Relaxed structures: GeSiO4

One point defect at a time was put into GeSiO4: O vacancy (next to 2 Ge and 1 Si); Ge vacancy. The perfect cell has 24 atoms. Its lattice was held, and the atoms relaxed.

A neutral O vacancy (next to 2 Ge and 1 Si) in GeSiO4 (Cmmm), 24-atom cell, relaxed in r2SCAN (VASP):
{"group": "Imm2", "cell": {"a": 6.112, "b": 11.103, "c": 6.047}, "sites": [["Ge", "4d", 0, 0.1148, 0.5206], ["Ge", "4d", 0, 0.3733, 0.4939], ["O", "2a", 0, 0, 0.2906], ["O", "2b", 0, 0.5, 0.2945], ["O", "2b", 0, 0.5, 0.6997], ["O", "4d", 0, 0.2447, 0.2983], ["O", "4d", 0, 0.2518, 0.7043], ["O", "8e", 0.1842, 0.1221, 0.9871], ["O", "8e", 0.1853, 0.3758, 0.0022], ["Si", "2a", 0, 0, 0.0187], ["Si", "2b", 0, 0.5, 0.9976], ["Si", "4d", 0, 0.2503, 0.0022]]}

A neutral Ge vacancy in GeSiO4 (Cmmm), 24-atom cell, spin-polarized, relaxed in r2SCAN (VASP):
{"group": "Immm", "cell": {"a": 6.047, "b": 6.112, "c": 11.103}, "sites": [["Ge", "2b", 0, 0.5, 0.5], ["Ge", "4j", 0, 0.5, 0.2399], ["O", "4g", 0, 0.1714, 0], ["O", "4h", 0, 0.1874, 0.5], ["O", "8l", 0, 0.1889, 0.247], ["O", "8m", 0.2019, 0.5, 0.3731], ["O", "8m", 0.2164, 0.5, 0.1271], ["Si", "4i", 0, 0, 0.1275], ["Si", "4i", 0, 0, 0.3757]]}
